Trigonal Sm2Mn6Fe11C3 from first principles

The starting structure is that of Er2Fe17C3 (R-3m), with Er replaced by Sm, and the Fe on one of its sites replaced by Mn.

Method
VASP relaxed the atoms and the lattice in PBE, with PBE PAW potentials (C, Mn_pv, Fe_pv, Sm_3), a 520 eV cutoff, Gaussian smearing of 0.1 eV and 4×4×4 k-points along the computed cell's own vectors. The spins are collinear and spin–orbit coupling is left out, so no moment has an orbital part. An atom's moment is the part within a sphere round it, so the atoms' moments needn't add up to the cell's. In a test, such moments on V to Ni lay typically 0.2 to 0.4 μB from measured ordered moments.

Computing times, on virtual CPUs of a shared server
Method | k-points | Work | Runs | Total CPU time
PBE (VASP) | 4×4×4 | 1 cell of 22 atoms, relaxed | 3 | 1.8 h
A total includes any relaxation, mostly from another method's geometry, and further runs for band edges, spin states, other properties or references, whose cells and meshes can differ.

The 4f electrons of Sm are frozen in the core, as in Sm³⁺, so no computed moment includes theirs. By Hund's rules the free ion has 0.71 μB, from spin and orbit together, and a crystal's field can lower that. The PBE formation energy is against the pure elements, each relaxed by the same method, and has no fitted corrections. In a test on known compounds, such values lay typically 0.05 eV per atom from measured enthalpies, and over 0.18 in one case of ten. It doesn't show whether the crystal is stable against other compounds.

Structure
The crystal is trigonal, R-3m (No. 166, hexagonal axes), with a = 8.707 Å, c = 12.359 Å. These and the sites are of the conventional cell, and the computed one has 22 atoms.

Element | Site | Position | Spin moment in PBE, without the 4f electrons of Sm (μB)
C | 9e | 0, 1/2, 0 | −0.13
Mn | 18h | 0.5043, 0.0087, 0.1526 | 1.71
Fe | 9d | 0, 1/2, 1/2 | 2.16
Fe | 18f | 0, 0.2831, 0 | 1.64
Fe | 6c | 0, 0, 0.0949 | 2.60
Sm | 6c | 0, 0, 0.3443 | −0.16

Results
Property | Method and value
Net spin moment of the 22-atom cell, without the 4f electrons of Sm | PBE gives 30.43 μB
Formation energy | PBE gives −0.025 eV/atom
Volume | PBE gives 12.29 Å³ per atom

In PBE the state given has parallel spins, and no gap or one of under 0.1 eV. Its spins started with sizes of 4 μB on Mn and 3 μB on Fe. The crystal was relaxed from a start with parallel spins. No other order was tried, so the true one is left open. The relaxation kept the symmetry of the atoms and their starting spins. Any distortions of under 0.02 Å were then averaged out.